Relaxed structures: Zr3Al

The outermost plane of Zr on both faces of a (0001) film of Zr3Al was replaced by Na, Nb or Hf. The film has 16 atoms in its cell. They relaxed, at the in-plane lattice that an earlier step gave it.

A (0001) film of Zr3Al, about 10 Å thick, relaxed in PBEsol (GPAW):
16
Lattice="6.1233 0 0 -3.0616 5.3029 0 0 0 20.5245" pbc="T T F"
Al 0 3.535 6.54
Zr 1.594 0.92 6.588
Zr 4.529 0.92 6.588
Zr 3.062 3.462 6.588
Zr 0 1.808 8.968
Al 3.062 1.768 9.024
Zr -1.496 4.399 8.968
Zr 1.496 4.399 8.968
Al 0 3.535 11.5
Zr 1.565 0.904 11.557
Zr 4.558 0.904 11.557
Zr 3.062 3.495 11.557
Zr 0 1.841 13.937
Zr -1.467 4.382 13.937
Zr 1.467 4.382 13.937
Al 3.062 1.768 13.985

A (0001) film of Zr3Al, about 10 Å thick, with Na for the outermost Zr, relaxed in PBEsol (GPAW):
16
Lattice="6.1233 0 0 -3.0616 5.3029 0 0 0 20.4438" pbc="T T F"
Na 1.541 0.89 6.066
Na 4.582 0.89 6.066
Na 3.062 3.524 6.066
Al 0 3.535 6.673
Zr 0 1.827 9.017
Al 3.062 1.768 9.017
Zr -1.479 4.389 9.017
Zr 1.479 4.389 9.017
Zr 1.582 0.913 11.427
Zr 4.541 0.913 11.427
Al 0 3.535 11.427
Zr 3.062 3.476 11.427
Al 3.062 1.768 13.771
Na 0 1.779 14.378
Na -1.521 4.413 14.378
Na 1.521 4.413 14.378

A (0001) film of Zr3Al, about 10 Å thick, with Nb for the outermost Zr, relaxed in PBEsol (GPAW):
16
Lattice="6.1233 0 0 -3.0616 5.3029 0 0 0 20.4438" pbc="T T F"
Al 0 3.535 6.442
Nb 1.715 0.99 6.752
Nb 4.408 0.99 6.752
Nb 3.062 3.323 6.752
Zr 0 1.796 8.879
Zr -1.506 4.405 8.879
Zr 1.506 4.405 8.879
Al 3.062 1.768 9.085
Al 0 3.535 11.359
Zr 1.556 0.898 11.565
Zr 4.568 0.898 11.565
Zr 3.062 3.506 11.565
Nb 0 1.98 13.692
Nb -1.347 4.313 13.692
Nb 1.347 4.313 13.692
Al 3.062 1.768 14.002

A (0001) film of Zr3Al, about 10 Å thick, with Hf for the outermost Zr, relaxed in PBEsol (GPAW):
16
Lattice="6.1233 0 0 -3.0616 5.3029 0 0 0 20.4438" pbc="T T F"
Hf 1.569 0.906 6.535
Hf 4.555 0.906 6.535
Al 0 3.535 6.519
Hf 3.062 3.492 6.535
Zr 0 1.8 8.927
Zr -1.503 4.403 8.927
Zr 1.503 4.403 8.927
Al 3.062 1.768 8.952
Zr 1.559 0.9 11.517
Zr 4.564 0.9 11.517
Al 0 3.535 11.492
Zr 3.062 3.503 11.517
Hf 0 1.811 13.909
Al 3.062 1.768 13.925
Hf -1.493 4.397 13.909
Hf 1.493 4.397 13.909
